Relaxed structures: IrCo10Ni3

The amount of Cu in IrCo10Ni3 was varied, by putting it in place of one Ni atom (site 1 of 3) in cells of 42 and 28 atoms. In each cell the atoms and the lattice relaxed.

Cu substituting for Ni (site 1 of 3) in IrCo10Ni3 (P3m1), 11.1% Cu, spin-polarized, relaxed in PBEsol:
{"group": "P31m", "cell": {"a": 4.335, "c": 27.93}, "sites": [["Co", "1a", 0, 0, 0.0345], ["Co", "1a", 0, 0, 0.3171], ["Co", "1a", 0, 0, 0.6119], ["Co", "1a", 0, 0, 0.7535], ["Co", "1a", 0, 0, 0.8938], ["Co", "2b", "1/3", "2/3", 0.0346], ["Co", "2b", "1/3", "2/3", 0.3172], ["Co", "2b", "1/3", "2/3", 0.6119], ["Co", "2b", "1/3", "2/3", 0.7535], ["Co", "2b", "1/3", "2/3", 0.8939], ["Co", "3c", 0, 0.3331, 0.3873], ["Co", "3c", 0, 0.3333, 0.8231], ["Co", "3c", 0, 0.3333, 0.9637], ["Co", "3c", 0, 0.3344, 0.1039], ["Co", "3c", 0, 0.3344, 0.2476], ["Cu", "1a", 0, 0, 0.1758], ["Ir", "1a", 0, 0, 0.4639], ["Ir", "2b", "1/3", "2/3", 0.4633], ["Ni", "2b", "1/3", "2/3", 0.1758], ["Ni", "3c", 0, 0.3333, 0.6826], ["Ni", "3c", 0, 0.3336, 0.5417]]}

Cu substituting for Ni (site 1 of 3) in IrCo10Ni3 (P3m1), 16.7% Cu, spin-polarized, relaxed in PBEsol:
28
Lattice="2.5035 0 0 -1.2518 2.1681 0 0 0 55.9042" pbc="T T T"
Co 0 1.445 0.923
Co 1.252 0.723 2.845
Cu 0 1.445 4.914
Co 1.252 0.723 6.983
Co 0 1.445 8.91
Co 1.252 0.723 10.877
Ir 0 1.445 12.998
Ni 1.252 0.723 15.18
Co 0 1.445 17.143
Ni 1.252 0.723 19.115
Co 0 1.445 21.095
Co 1.252 0.723 23.04
Co 0 1.445 25.015
Co 1.252 0.723 26.965
Co 0 1.445 28.94
Co 1.252 0.723 30.884
Ni 0 1.445 32.864
Co 1.252 0.723 34.843
Co 0 1.445 36.794
Co 1.252 0.723 38.752
Ir 0 1.445 40.875
Ni 1.252 0.723 43.059
Co 0 1.445 45.021
Ni 1.252 0.723 46.994
Co 0 1.445 48.973
Co 1.252 0.723 50.919
Co 0 1.445 52.895
Co 1.252 0.723 54.843
